Relaxed structures: TiMoN2

Hydrostatic pressure was applied to TiMoN2. The atoms and the lattice relaxed at each pressure.

TiMoN2 (R-3m), unstable to distortion according to a learned potential, relaxed in PBE (VASP):
{"group": "R-3m", "cell": {"a": 3.008, "c": 15.086}, "sites": [["Mo", "3a", 0, 0, 0], ["N", "6c", 0, 0, 0.2451], ["Ti", "3b", 0, 0, 0.5]]}

TiMoN2 (R-3m), at 3 GPa, relaxed in PBE (VASP):
{"group": "R-3m", "cell": {"a": 2.998, "c": 15.039}, "sites": [["Mo", "3a", 0, 0, 0], ["N", "6c", 0, 0, 0.2451], ["Ti", "3b", 0, 0, 0.5]]}

TiMoN2 (R-3m), at 3 GPa, relaxed in r2SCAN (VASP):
{"group": "R-3m", "cell": {"a": 2.987, "c": 15.068}, "sites": [["Mo", "3a", 0, 0, 0], ["N", "6c", 0, 0, 0.2443], ["Ti", "3b", 0, 0, 0.5]]}

TiMoN2 (R-3m), at 6 GPa, relaxed in PBE (VASP):
{"group": "R-3m", "cell": {"a": 2.989, "c": 14.994}, "sites": [["Mo", "3a", 0, 0, 0], ["N", "6c", 0, 0, 0.2451], ["Ti", "3b", 0, 0, 0.5]]}

TiMoN2 (R-3m), at 6 GPa, relaxed in r2SCAN (VASP):
{"group": "R-3m", "cell": {"a": 2.978, "c": 15.025}, "sites": [["Mo", "3a", 0, 0, 0], ["N", "6c", 0, 0, 0.2443], ["Ti", "3b", 0, 0, 0.5]]}

TiMoN2 (R-3m), at 12 GPa, relaxed in PBE (VASP):
{"group": "R-3m", "cell": {"a": 2.971, "c": 14.912}, "sites": [["Mo", "3a", 0, 0, 0], ["N", "6c", 0, 0, 0.245], ["Ti", "3b", 0, 0, 0.5]]}

TiMoN2 (R-3m), at 12 GPa, relaxed in r2SCAN (VASP):
{"group": "R-3m", "cell": {"a": 2.961, "c": 14.946}, "sites": [["Mo", "3a", 0, 0, 0], ["N", "6c", 0, 0, 0.2443], ["Ti", "3b", 0, 0, 0.5]]}
